Relaxed structures: PuPd3

Films of PuPd3 with (111) faces were cut to different thicknesses. Each has the bulk's composition, and bare surfaces. The in-plane lattice was held at the bulk's, and all atoms relaxed.

PuPd3 (Pm-3m), relaxed in PBEsol (VASP):
{"group": "Pm-3m", "cell": {"a": 4.037}, "sites": [["Pd", "3c", 0, 0.5, 0.5], ["Pu", "1a", 0, 0, 0]]}

PuPd3 (Pm-3m), relaxed in r2SCAN (VASP):
{"group": "Pm-3m", "cell": {"a": 4.095}, "sites": [["Pd", "3c", 0, 0.5, 0.5], ["Pu", "1a", 0, 0, 0]]}

The (111) surface of PuPd3 (Pm-3m), 4.7 Å film, relaxed in PBEsol (VASP):
8
Lattice="5.7092 0 0 -2.8546 4.9443 0 0 0 15.3308" pbc="T T F"
Pu 2.855 1.648 6.4
Pd 0 1.687 6.584
Pd -1.394 4.101 6.584
Pd 1.394 4.101 6.584
Pd 1.461 0.844 8.747
Pd 4.248 0.844 8.747
Pd 2.855 3.257 8.747
Pu 0 3.296 8.931

The (111) surface of PuPd3 (Pm-3m), 4.7 Å film, relaxed in r2SCAN (VASP):
8
Lattice="5.79 0 0 -2.895 5.0143 0 0 0 15.3308" pbc="T T F"
Pu 2.895 1.671 6.405
Pd 0 1.714 6.57
Pd -1.411 4.157 6.57
Pd 1.411 4.157 6.57
Pd 1.484 0.857 8.76
Pd 4.306 0.857 8.76
Pd 2.895 3.3 8.76
Pu 0 3.343 8.925

The (111) surface of PuPd3 (Pm-3m), 7.0 Å film, relaxed in PBEsol (VASP):
12
Lattice="5.7092 0 0 -2.8546 4.9443 0 0 0 17.6615" pbc="T T F"
Pu 2.855 1.648 6.448
Pd 0 1.663 6.565
Pd -1.415 4.113 6.565
Pd 1.415 4.113 6.565
Pd 1.427 0.824 8.831
Pd 4.282 0.824 8.831
Pu 0 3.296 8.831
Pd 2.855 3.296 8.831
Pd -1.415 2.48 11.097
Pd 1.415 2.48 11.097
Pd 0 4.93 11.097
Pu 0 0 11.213

The (111) surface of PuPd3 (Pm-3m), 7.0 Å film, relaxed in r2SCAN (VASP):
12
Lattice="5.79 0 0 -2.895 5.0143 0 0 0 17.6615" pbc="T T F"
Pu 2.895 1.671 6.415
Pd 0 1.68 6.547
Pd -1.44 4.174 6.547
Pd 1.44 4.174 6.547
Pd 1.448 0.836 8.831
Pd 4.343 0.836 8.831
Pu 0 3.343 8.831
Pd 2.895 3.343 8.831
Pd -1.44 2.512 11.115
Pd 1.44 2.512 11.115
Pd 0 5.005 11.115
Pu 0 0 11.246

The (111) surface of PuPd3 (Pm-3m), 9.3 Å film, relaxed in PBEsol (VASP):
16
Lattice="5.7092 0 0 -2.8546 4.9443 0 0 0 19.9923" pbc="T T F"
Pu 2.855 1.648 6.441
Pd 0 1.661 6.569
Pd -1.416 4.114 6.569
Pd 1.416 4.114 6.569
Pd 1.44 0.831 8.833
Pd 4.27 0.831 8.833
Pu 0 3.296 8.843
Pd 2.855 3.282 8.833
Pu 0 0 11.149
Pd 2.855 0.014 11.159
Pd 1.44 2.465 11.159
Pd 4.27 2.465 11.159
Pd 0 1.635 13.423
Pd -1.439 4.127 13.423
Pd 1.439 4.127 13.423
Pu 2.855 1.648 13.551
